Relaxed structures: CeNiGa

One point defect at a time was put into CeNiGa: Ga vacancy; Ce-on-Ga antisite; Ce interstitial. The perfect cell has 27 atoms. Its lattice was held, and the atoms relaxed.

CeNiGa (P-62m), relaxed in r2SCAN:
{"group": "P-62m", "cell": {"a": 6.841, "c": 3.977}, "sites": [["Ce", "3f", 0, 0.5774, 0], ["Ga", "3g", 0, 0.2347, 0.5], ["Ni", "1a", 0, 0, 0], ["Ni", "2d", "1/3", "2/3", 0.5]]}

CeNiGa (P-62m), relaxed in PBEsol:
{"group": "P-62m", "cell": {"a": 6.75, "c": 3.975}, "sites": [["Ce", "3f", 0, 0.5777, 0], ["Ga", "3g", 0, 0.2364, 0.5], ["Ni", "1a", 0, 0, 0], ["Ni", "2d", "1/3", "2/3", 0.5]]}

A neutral Ga vacancy in CeNiGa (P-62m), 27-atom cell, relaxed in r2SCAN:
26
Lattice="-3.4207 5.9248 3.9771 -3.4207 -5.9248 3.9771 6.8414 0 3.9771" pbc="T T T"
Ga -0.754 -1.386 1.997
Ga 1.577 -0.04 1.997
Ce -2.81 0.064 3.916
Ce 1.35 2.465 3.916
Ce -1.964 3.402 3.925
Ni -3.324 5.757 3.946
Ce -2.006 -3.424 4.007
Ce 1.462 -2.532 3.993
Ni 0.085 -0.147 4.005
Ce 3.969 0.025 4.007
Ni -3.366 -1.752 5.931
Ga -0.8 1.385 5.949
Ni 3.2 2.038 5.931
Ni -0.027 -3.974 5.994
Ni 3.455 -1.963 5.994
Ga -0.792 -1.4 5.999
Ga 1.609 -0.014 5.999
Ni -3.421 1.974 5.964
Ni 0.001 3.95 5.964
Ce 1.445 -2.503 8.005
Ce -2.916 0.013 7.966
Ni -0.011 0.019 7.963
Ce 1.447 2.532 7.966
Ga -0.845 -1.385 9.898
Ga 1.622 0.04 9.898
Ga -0.798 1.381 9.998

A neutral Ga vacancy in CeNiGa (P-62m), 27-atom cell, relaxed in PBEsol:
26
Lattice="-3.375 5.8457 3.9748 -3.375 -5.8457 3.9748 6.75 0 3.9748" pbc="T T T"
Ga -0.753 -1.364 1.994
Ga 1.558 -0.03 1.994
Ce -2.768 0.065 3.92
Ce 1.328 2.43 3.92
Ce -1.935 3.351 3.917
Ni -3.29 5.698 3.939
Ce -1.984 -3.38 4.003
Ce 1.439 -2.493 3.988
Ni 0.077 -0.133 4.009
Ce 3.919 0.029 4.003
Ni -3.325 -1.748 5.93
Ni 3.176 2.005 5.93
Ni -0.025 -3.921 5.988
Ni 3.408 -1.939 5.988
Ga -0.782 -1.398 5.999
Ga 1.602 -0.022 5.999
Ga -0.794 1.375 5.956
Ni -3.375 1.952 5.959
Ni -0.003 3.899 5.959
Ce 1.433 -2.481 8.005
Ce -2.877 0.014 7.961
Ni -0.01 0.017 7.957
Ce 1.427 2.498 7.961
Ga -0.837 -1.374 9.891
Ga 1.609 0.038 9.891
Ga -0.794 1.376 9.978
